Orthorhombic TiTaB3 from first principles

The starting structure is a calculated one from the Alexandria database (agm003728755).

We optimised the atoms and lattice with plane-wave r2SCAN in our DFT code, keeping the symmetry. For comparison we relaxed it with PBEsol (our DFT code) and the machine-learned potential MACE-MPA-0.

Computing times, on virtual CPUs of a shared AMD EPYC server
Method | k-points | One run
r2SCAN (our DFT code) | 10×10×10 | 73 s on 1 CPU
r2SCAN (VASP) | 10×10×10 | not given
PBEsol (our DFT code) | 10×10×10 | 50 s on 1 CPU
SCAN+rVV10 (VASP) | 10×10×10 | not given
r2SCAN+SOC (our DFT code) | 10×10×10 | 1.7 min on 2 CPUs
HSE06 (our DFT code) | 10×10×10 | 50 s on 12 CPUs
HSE03 (our DFT code) | 10×10×10 | 81 s on 12 CPUs
MACE-MPA-0 | n/a | under 1 s on 1 CPU
PBEsol+DMFT (w2dynamics) | 12×12×12 | not given
One run is the wall time to compute the 10-atom cell from scratch, at fixed geometry with those k-points, plus any analysis of its bands, orbitals and charges, which differs between methods. DMFT's k-points and times are for primitive cells, which can have fewer atoms, and one run covers its bands and all the iterations of its loop.

The density of states is a broadened average over interpolated bands, and can be 20% or more from the value at the Fermi level itself.

Property | r2SCAN | PBEsol | MACE-MPA-0
Formation energy (eV/atom) | −1.010 | −1.013 | −0.954
Volume per atom (Å³) | 9.62 | 9.49 | 9.71
Bulk modulus (GPa) | n/a | 282 | 311
Density of states at E_F (states/eV per atom) | 0.15 | 0.16 | n/a
Shear modulus (GPa) | n/a | 244 | 230
Debye temperature from elasticity (K) | n/a | 799 | 782
Highest phonon at Γ (cm⁻¹) | n/a | 898 | 859

It has no band gap in r2SCAN, and the states at the Fermi level are mainly Ti d and Ta d. It has none in HSE06 or HSE03 either. Dynamical mean-field theory (PBEsol+DMFT in w2dynamics; U = 3.7 eV and J = 0.57 eV on Ti d) describes the paramagnet at 600 K. Such results depend on U and J. The paramagnet is a Fermi liquid. It has a mass enhancement of 1.0 and no large unscreened d moment.

At 0 K, PBEsol finds no imaginary vibration at the zone centre.

The crystal is orthorhombic (Cmcm). Its primitive cell in JSON:
{"lattice_angstrom": [[0.0, 0.0, -3.0767], [-3.2577, 0.0, 0.0], [-1.6288, 9.6008, 0.0]], "species": ["B", "B", "B", "B", "B", "B", "Ti", "Ti", "Ta", "Ta"], "fractional": [[0.75, 0.6132, 0.7736], [0.25, 0.3868, 0.2264], [0.75, 0.5226, 0.9549], [0.25, 0.4774, 0.0451], [0.75, 0.3376, 0.3248], [0.25, 0.6624, 0.6752], [0.75, 0.932, 0.136], [0.25, 0.068, 0.864], [0.75, 0.2026, 0.5948], [0.25, 0.7974, 0.4052]]}